Magnetic moments of V7HgO12 (C2/m)

The starting structure is that of Mn7CdO12 (Im-3), with Mn replaced by V, and Cd replaced by Hg.

Method
VASP relaxed the atoms and the lattice in PBE+U, with PBE PAW potentials (O, V_pv, Hg), a 520 eV cutoff, Gaussian smearing of 0.05 eV, U = 3.25 eV on V d and 4×4×4 k-points along the computed cell's own vectors. r2SCAN was run once at that geometry, with no U, from the same starting spins. The spins are collinear and spin–orbit coupling is left out, so no moment has an orbital part. An atom's moment is the part within a sphere round it, so the atoms' moments needn't add up to the cell's. In a test, such moments on V to Ni lay typically 0.2 to 0.4 μB from measured ordered moments. In a test, a search of spin orders like the one below ended with antiparallel spins for three in four known antiferromagnets, and with parallel ones for seven in eight ferromagnets.

Computing times, on virtual CPUs of a shared Intel Xeon server
Method | k-points | Work | Runs | Total CPU time
PBE+U (VASP) | 4×4×4 | 1 cell of 20 atoms, relaxed | 15 | 21 h
r2SCAN (VASP) | 4×4×4 | 1 cell of 20 atoms, fixed geometry | 1 | 60 min
A total includes any relaxation, mostly from another method's geometry, and further runs for band edges, spin states, other properties or references, whose cells and meshes can differ.

A machine-learned potential finds that the relaxed structure, once disturbed, distorts and gains about 52 meV per atom or more. In a metal, r2SCAN tends to overstate moments. The PBE+U formation energy is against the pure elements, each relaxed by the same method but with no U on V. It includes the fitted corrections of Wang et al. (2021) that the Materials Project uses: −0.687 eV for each O and −1.700 eV for each V. In a test on known compounds, such values lay typically 0.05 eV per atom from measured enthalpies, and over 0.18 in one case of ten. It doesn't show whether the crystal is stable against other compounds.

Structure
The crystal is monoclinic, C2/m (No. 12), with a = 10.439 Å, b = 7.646 Å, c = 7.543 Å, β = 133.7°. These and the sites are of the conventional cell, and the computed one has 20 atoms.

Element | Site | Position | Spin moment in PBE+U (μB) | Spin moment in r2SCAN (μB)
O | 4i | 0.1607, 0, 0.4483 | −0.03 | −0.03
O | 4i | 0.7813, 0, 0.1319 | −0.02 | 0.00
O | 8j | 0.3108, 0.1821, 0.3076 | 0.04 | 0.04
O | 8j | 0.0169, 0.3177, 0.2069 | −0.06 | −0.06
V | 2b | 0, 1/2, 0 | 1.91 | 1.87
V | 2c | 0, 0, 1/2 | 1.93 | 1.90
V | 2d | 0, 1/2, 1/2 | −1.86 | −1.91
V | 4f | 1/4, 1/4, 1/2 | 1.32 | 1.23
V | 4e | 1/4, 1/4, 0 | −1.84 | −1.69
Hg | 2a | 0, 0, 0 | 0.15 | 0.09

Results
Property | Method and value
Net spin moment of the 20-atom cell | PBE+U gives 0.97 μB, r2SCAN gives 0.93 μB
Formation energy | PBE+U gives −2.181 eV/atom
Volume | PBE+U gives 10.88 Å³ per atom

In PBE+U the state given has antiparallel spins that don't cancel, and no gap or one of under 0.1 eV. Its spins started with sizes of 3 μB on V. The crystal was first relaxed from a start with parallel spins, and two other patterns of signs were then tried at that geometry. The lower lay 108 meV per atom of V below the first state, so it was relaxed in its turn and is the one given. The first had parallel spins, with a net moment of 12.94 μB for this cell. An order that wasn't tried may lie lower. The relaxation kept the symmetry of the atoms and their starting spins. Any distortions of under 0.02 Å were then averaged out. The crystal started in the space group Im-3 and ended in C2/m. That change may belong to this one state at 0 K, and need not be seen in a sample.